Crystal record: Ag2ZnSnSeTe3 (Cm)

This crystal was derived from Ag2ZnSnSTe3 (Cm) by replacing S by Se.

Method
The geometry is from PBEsol (VASP, 520 eV cutoff) under symmetry constraints. Single-point runs followed with the hybrid HSE06 (VASP). Values from the machine-learned potential MACE-MPA-0 and r2SCAN (VASP) follow a separate relaxation.

Computing times, on virtual CPUs of a shared Intel Xeon server
Method | k-points | One run
PBEsol (VASP) | 7×7×6 | 4.4 min on 2 CPUs
r2SCAN (VASP) | 7×7×6 | 3.5 min on 12 CPUs
v2-sregTM (VASP) | 7×7×6 | 5.1 min on 4 CPUs
HSE06 (VASP) | 4×4×3 | 8.7 min on 16 CPUs
N12-SX (VASP) | 4×4×3 | 6.2 min on 16 CPUs
MACE-MPA-0 | n/a | under 1 s on 1 CPU
One run is the wall time to compute the 8-atom cell from scratch, at fixed geometry with those k-points, plus any analysis of its bands, orbitals and charges, which differs between methods.

Spin-orbit coupling is left out of the properties listed below, though the crystal holds Te. Optical values are for the mean permittivity over polarisations, from direct transitions, broadened by 0.1 eV or more, and lack excitons, local fields and phonons. They have a k-mesh of their own (10×10×10), which can leave them a few per cent off. In tests on known crystals, the index and extinction at 193 nm were typically 0.1 off, and at times 0.6.

Structure
data_Ag2ZnSnSeTe3
_symmetry_space_group_name_H-M 'Cm'
_symmetry_Int_Tables_number 8
_cell_length_a 8.611
_cell_length_b 8.731
_cell_length_c 7.643
_cell_angle_alpha 90
_cell_angle_beta 124.1
_cell_angle_gamma 90
loop_
_atom_site_label
_atom_site_fract_x
_atom_site_fract_y
_atom_site_fract_z
Se1 0.8729 0 0.7613
Zn1 0.5253 0 0.5298
Ag1 0.006 0.237 0.008
Sn1 0.0033 0 0.5234
Te1 0.3972 0 0.7772
Te2 0.3873 0.2382 0.2705

Zn has 1 Se at 2.48 and 3 Te at 2.65 to 2.67 Å; Ag has 1 Se at 2.59 and 3 Te at 2.72 Å; Sn has 1 Se at 2.62 and 3 Te at 2.79 to 2.81 Å.

Stability
At 0 K, MACE-MPA-0 finds no imaginary vibration in a supercell of 64 atoms.

Properties
Property | Method and value
Band gap (eV) | PBEsol gives 0.00, HSE06 gives 0.35
Formation energy (eV/atom) | PBEsol gives −0.182, MACE-MPA-0 gives −0.278, r2SCAN gives −0.291
Volume per atom (Å³) | PBEsol gives 29.74, MACE-MPA-0 gives 31.60, r2SCAN gives 30.62
Reflectance at 589 nm (%) | PBEsol gives 29.8
Refractive index at 589 nm | PBEsol gives 3.20
Extinction coefficient at 193 nm | PBEsol gives 2.10
Bulk modulus (GPa) | MACE-MPA-0 gives 37

It has no band gap in PBEsol.